Relaxed structures: Li2Br3

Hydrostatic pressure was applied to Li2Br3. The atoms and the lattice relaxed at each pressure.

Li2Br3 (R-3c), at 2 GPa, relaxed in PBEsol (GPAW):
{"group": "R-3c", "cell": {"a": 6.68, "c": 16.253}, "sites": [["Br", "18e", 0, 0.3279, 0.25], ["Li", "12c", 0, 0, 0.1561]]}

Li2Br3 (R-3c), at 4 GPa, relaxed in PBEsol (GPAW):
{"group": "R-3c", "cell": {"a": 6.54, "c": 16.06}, "sites": [["Br", "18e", 0, 0.3314, 0.25], ["Li", "12c", 0, 0, 0.1582]]}

Li2Br3 (R-3c), at 6 GPa, relaxed in PBEsol (GPAW):
{"group": "R-3c", "cell": {"a": 6.424, "c": 15.926}, "sites": [["Br", "18e", 0, 0.3337, 0.25], ["Li", "12c", 0, 0, 0.1601]]}

Li2Br3 (R-3c), at 8 GPa, relaxed in PBEsol (GPAW):
{"group": "R-3c", "cell": {"a": 6.313, "c": 15.876}, "sites": [["Br", "18e", 0, 0.3362, 0.75], ["Li", "12c", 0, 0, 0.1618]]}
